Relaxed structures: CaGa2AsPO7

In CaGa2AsPO7, every Ca atom was replaced by Zn, Sr or Cd. Each began in the structure of CaGa2AsPO7, and the atoms and the lattice relaxed within its symmetry.

ZnGa2AsPO7 (R3), unstable to distortion according to a learned potential, relaxed in PBEsol (VASP):
{"group": "R3", "cell": {"a": 4.978, "c": 22.521}, "sites": [["As", "3a", 0, 0, 0.2317], ["Ga", "3a", 0, 0, 0.4241], ["Ga", "3a", 0, 0, 0.581], ["O", "3a", 0, 0, 0.5022], ["O", "9b", 0.0276, 0.3505, 0.9408], ["O", "9b", 0.0408, 0.3713, 0.3935], ["P", "3a", 0, 0, 0.7607], ["Zn", "3a", 0, 0, 0.9973]]}

ZnGa2AsPO7 (R3), unstable to distortion according to a learned potential, relaxed in r2SCAN (VASP):
{"group": "R3", "cell": {"a": 4.98, "c": 22.571}, "sites": [["As", "3a", 0, 0, 0.2324], ["Ga", "3a", 0, 0, 0.4242], ["Ga", "3a", 0, 0, 0.5807], ["O", "3a", 0, 0, 0.5022], ["O", "9b", 0.0288, 0.3533, 0.9408], ["O", "9b", 0.0433, 0.3721, 0.3936], ["P", "3a", 0, 0, 0.7601], ["Zn", "3a", 0, 0, 0.9972]]}

SrGa2AsPO7 (R3), relaxed in PBEsol (VASP):
{"group": "R3", "cell": {"a": 5.188, "c": 24.529}, "sites": [["As", "3a", 0, 0, 0.7692], ["Ga", "3a", 0, 0, 0.4267], ["Ga", "3a", 0, 0, 0.5699], ["O", "3a", 0, 0, 0.4986], ["O", "9b", 0.03, 0.4228, 0.9358], ["O", "9b", 0.0564, 0.354, 0.3972], ["P", "3a", 0, 0, 0.237], ["Sr", "3a", 0, 0, 0.9997]]}

SrGa2AsPO7 (R3), relaxed in r2SCAN (VASP):
{"group": "R3", "cell": {"a": 5.199, "c": 24.564}, "sites": [["As", "3a", 0, 0, 0.7687], ["Ga", "3a", 0, 0, 0.4268], ["Ga", "3a", 0, 0, 0.5699], ["O", "3a", 0, 0, 0.4987], ["O", "9b", 0.0307, 0.4272, 0.9356], ["O", "9b", 0.0609, 0.355, 0.3973], ["P", "3a", 0, 0, 0.2375], ["Sr", "3a", 0, 0, 0.9996]]}

CdGa2AsPO7 (R3), unstable to distortion according to a learned potential, relaxed in PBEsol (VASP):
{"group": "R3", "cell": {"a": 5.085, "c": 23.419}, "sites": [["As", "3a", 0, 0, 0.2317], ["Cd", "3a", 0, 0, 0.9996], ["Ga", "3a", 0, 0, 0.4267], ["Ga", "3a", 0, 0, 0.5771], ["O", "3a", 0, 0, 0.5015], ["O", "9b", 0.012, 0.3098, 0.272], ["O", "9b", 0.0611, 0.3675, 0.3953], ["P", "3a", 0, 0, 0.7614]]}

CdGa2AsPO7 (R3), unstable to distortion according to a learned potential, relaxed in r2SCAN (VASP):
{"group": "R3", "cell": {"a": 5.089, "c": 23.459}, "sites": [["As", "3a", 0, 0, 0.2322], ["Cd", "3a", 0, 0, 0.9996], ["Ga", "3a", 0, 0, 0.4267], ["Ga", "3a", 0, 0, 0.5769], ["O", "3a", 0, 0, 0.5015], ["O", "9b", 0.0143, 0.3086, 0.2719], ["O", "9b", 0.064, 0.3684, 0.3955], ["P", "3a", 0, 0, 0.7609]]}

SrGa2AsPO7 (R3), held on the lattice of CaGa2AsPO7, relaxed in HSE06 (VASP):
{"group": "R3", "cell": {"a": 5.119, "c": 23.963}, "sites": [["As", "3a", 0, 0, 0.2297], ["Ga", "3a", 0, 0, 0.4296], ["Ga", "3a", 0, 0, 0.5744], ["O", "3a", 0, 0, 0.5016], ["O", "9b", 0.0244, 0.3898, 0.9358], ["O", "9b", 0.0884, 0.3653, 0.3977], ["P", "3a", 0, 0, 0.7635], ["Sr", "3a", 0, 0, 0.0008]]}

SrGa2AsPO7 (R3), held on the lattice of CaGa2AsPO7, relaxed in PBEsol (VASP):
{"group": "R3", "cell": {"a": 5.106, "c": 23.822}, "sites": [["As", "3a", 0, 0, 0.2283], ["Ga", "3a", 0, 0, 0.4291], ["Ga", "3a", 0, 0, 0.5753], ["O", "3a", 0, 0, 0.5018], ["O", "9b", 0.0252, 0.3848, 0.9361], ["O", "9b", 0.0828, 0.3656, 0.3973], ["P", "3a", 0, 0, 0.7644], ["Sr", "3a", 0, 0, 0.0009]]}

SrGa2AsPO7 (R3), held on the lattice of CaGa2AsPO7, relaxed in r2SCAN (VASP):
{"group": "R3", "cell": {"a": 5.114, "c": 23.874}, "sites": [["As", "3a", 0, 0, 0.229], ["Ga", "3a", 0, 0, 0.4293], ["Ga", "3a", 0, 0, 0.5752], ["O", "3a", 0, 0, 0.5018], ["O", "9b", 0.0261, 0.3885, 0.936], ["O", "9b", 0.0868, 0.3659, 0.3974], ["P", "3a", 0, 0, 0.7637], ["Sr", "3a", 0, 0, 0.001]]}
